Relaxed structures: Sr2IrCoSi2

In Sr2IrCoSi2, one Ir atom in 4 was replaced by Fe, Ru or Pt. All runs used one cell of 24 atoms, in which the atoms and the lattice relaxed.

Fe substituting for Ir in Sr2IrCoSi2 (P-4m2), 1 in 4, relaxed in r2SCAN:
{"group": "I-4m2", "cell": {"a": 7.988, "c": 17.856}, "sites": [["Co", "8g", 0.2499, 0.2499, 0], ["Fe", "2a", 0, 0, 0], ["Ir", "2b", 0, 0, 0.5], ["Ir", "4f", 0, 0.5, 0.0009], ["Si", "8i", 0, 0.2406, 0.0627], ["Si", "8i", 0, 0.2504, 0.5664], ["Sr", "8i", 0, 0.2482, 0.8498], ["Sr", "8i", 0, 0.2524, 0.35]]}

Fe substituting for Ir in Sr2IrCoSi2 (P-4m2), 1 in 4, relaxed in PBEsol:
{"group": "I-4m2", "cell": {"a": 7.944, "c": 17.125}, "sites": [["Co", "8g", 0.25, 0.25, 0.5], ["Fe", "2a", 0, 0, 0], ["Ir", "2b", 0, 0, 0.5], ["Ir", "4f", 0, 0.5, 0.0007], ["Si", "8i", 0, 0.2407, 0.0664], ["Si", "8i", 0, 0.2502, 0.5705], ["Sr", "8i", 0, 0.2479, 0.8463], ["Sr", "8i", 0, 0.2529, 0.3468]]}

Fe substituting for Ir in Sr2IrCoSi2 (P-4m2), 1 in 4, relaxed in r2SCAN+rVV10:
{"group": "I-4m2", "cell": {"a": 7.968, "c": 17.602}, "sites": [["Co", "8g", 0.25, 0.25, 0], ["Fe", "2a", 0, 0, 0], ["Ir", "2b", 0, 0, 0.5], ["Ir", "4f", 0, 0.5, 0.0009], ["Si", "8i", 0, 0.2405, 0.0637], ["Si", "8i", 0, 0.2504, 0.5675], ["Sr", "8i", 0, 0.2482, 0.8483], ["Sr", "8i", 0, 0.2526, 0.3487]]}

Ru substituting for Ir in Sr2IrCoSi2 (P-4m2), 1 in 4, relaxed in r2SCAN:
{"group": "I-4m2", "cell": {"a": 8.033, "c": 17.815}, "sites": [["Co", "8g", 0.2488, 0.2488, 0.5], ["Ir", "2b", 0, 0, 0.5], ["Ir", "4f", 0, 0.5, 0.5004], ["Ru", "2a", 0, 0, 0], ["Si", "8i", 0, 0.2485, 0.0649], ["Si", "8i", 0, 0.2494, 0.5665], ["Sr", "8i", 0, 0.2496, 0.8495], ["Sr", "8i", 0, 0.2509, 0.3495]]}

Ru substituting for Ir in Sr2IrCoSi2 (P-4m2), 1 in 4, relaxed in PBEsol:
{"group": "I-4m2", "cell": {"a": 7.99, "c": 17.092}, "sites": [["Co", "8g", 0.2488, 0.2488, 0.5], ["Ir", "2b", 0, 0, 0.5], ["Ir", "4f", 0, 0.5, 0.5007], ["Ru", "2a", 0, 0, 0], ["Si", "8i", 0, 0.2486, 0.0687], ["Si", "8i", 0, 0.2493, 0.5705], ["Sr", "8i", 0, 0.2494, 0.8463], ["Sr", "8i", 0, 0.251, 0.3463]]}

Pt substituting for Ir in Sr2IrCoSi2 (P-4m2), 1 in 4, relaxed in r2SCAN:
{"group": "I-4m2", "cell": {"a": 7.959, "c": 18.113}, "sites": [["Co", "8g", 0.2488, 0.2488, 0], ["Ir", "2b", 0, 0, 0.5], ["Ir", "4f", 0, 0.5, 0.0004], ["Pt", "2a", 0, 0, 0], ["Si", "8i", 0, 0.2506, 0.5665], ["Si", "8i", 0, 0.2534, 0.0685], ["Sr", "8i", 0, 0.2485, 0.3481], ["Sr", "8i", 0, 0.2503, 0.8485]]}

Pt substituting for Ir in Sr2IrCoSi2 (P-4m2), 1 in 4, relaxed in PBEsol:
{"group": "I-4m2", "cell": {"a": 7.918, "c": 17.376}, "sites": [["Co", "8g", 0.2489, 0.2489, 0], ["Ir", "2b", 0, 0, 0.5], ["Ir", "4f", 0, 0.5, 0.0005], ["Pt", "2a", 0, 0, 0], ["Si", "8i", 0, 0.2507, 0.5703], ["Si", "8i", 0, 0.2532, 0.0723], ["Sr", "8i", 0, 0.2483, 0.3449], ["Sr", "8i", 0, 0.2504, 0.8454]]}

Pt substituting for Ir in Sr2IrCoSi2 (P-4m2), 1 in 4, relaxed in r2SCAN+rVV10:
{"group": "I-4m2", "cell": {"a": 7.94, "c": 17.849}, "sites": [["Co", "8g", 0.2488, 0.2488, 0], ["Ir", "2b", 0, 0, 0.5], ["Ir", "4f", 0, 0.5, 0.0004], ["Pt", "2a", 0, 0, 0], ["Si", "8i", 0, 0.2506, 0.5677], ["Si", "8i", 0, 0.2534, 0.0696], ["Sr", "8i", 0, 0.2483, 0.3467], ["Sr", "8i", 0, 0.2503, 0.8472]]}
